Magnetic moments of PrNi6Sn4Si2 (P6/mmm)

The starting structure is that of YMn6Sn4Ge2 (P6/mmm), with Y replaced by Pr, Mn replaced by Ni, and Ge replaced by Si.

VASP relaxed the atoms and the lattice in PBE, with PBE PAW potentials (Si, Ni_pv, Sn_d, Pr_3), a 520 eV cutoff, Gaussian smearing of 0.1 eV and 6×6×3 k-points along the computed cell's own vectors. The spins are collinear and spin–orbit coupling is left out, so no moment has an orbital part. An atom's moment is the part within a sphere round it, so the atoms' moments needn't add up to the cell's.

Computing times, on virtual CPUs of a shared Intel Xeon server
Method | k-points | Work | Runs | Total CPU time
PBE (VASP) | 6×6×3 | 1 cell of 13 atoms, relaxed | 5 | 3.6 h
A total includes any relaxation, mostly from another method's geometry, and further runs for band edges, spin states, other properties or references, whose cells and meshes can differ.

The 4f electrons of Pr are frozen in the core, as in Pr³⁺, so no computed moment includes theirs. By Hund's rules the free ion has 3.2 μB, from spin and orbit together, and a crystal's field can lower that. The PBE formation energy is against the pure elements, each relaxed by the same method, and has no fitted corrections. In a test on known compounds, such values lay typically 0.05 eV per atom from measured enthalpies, and over 0.18 in one case of ten. It doesn't show whether the crystal is stable against other compounds.

The crystal is hexagonal, P6/mmm (No. 191), with a = 5.300 Å, c = 8.533 Å. These and the sites are of the conventional cell, and the computed one has 13 atoms.

Element | Site | Position | Spin moment in PBE, without the 4f electrons of Pr (μB)
Si | 2c | 1/3, 2/3, 0 | 0.00
Ni | 6i | 0, 1/2, 0.2164 | 0.00
Sn | 2d | 1/3, 2/3, 1/2 | 0.00
Sn | 2e | 0, 0, 0.3378 | 0.00
Pr | 1a | 0, 0, 0 | 0.00

Net spin moment of the 13-atom cell, without the 4f electrons of Pr: PBE gives 0.00 μB
Formation energy: PBE gives −0.362 eV/atom
Volume: PBE gives 15.96 Å³ per atom

In PBE the state given has no atom with a moment of 0.1 μB or more, and no gap or one of under 0.1 eV. Its spins started with sizes of 1.5 μB on Ni. The crystal was first relaxed from a start with parallel spins, and two other patterns of signs were then tried at that geometry. Both ended with much the same moments as the first. An order that wasn't tried may lie lower. The relaxation kept the symmetry of the atoms and their starting spins. Any distortions of under 0.02 Å were then averaged out.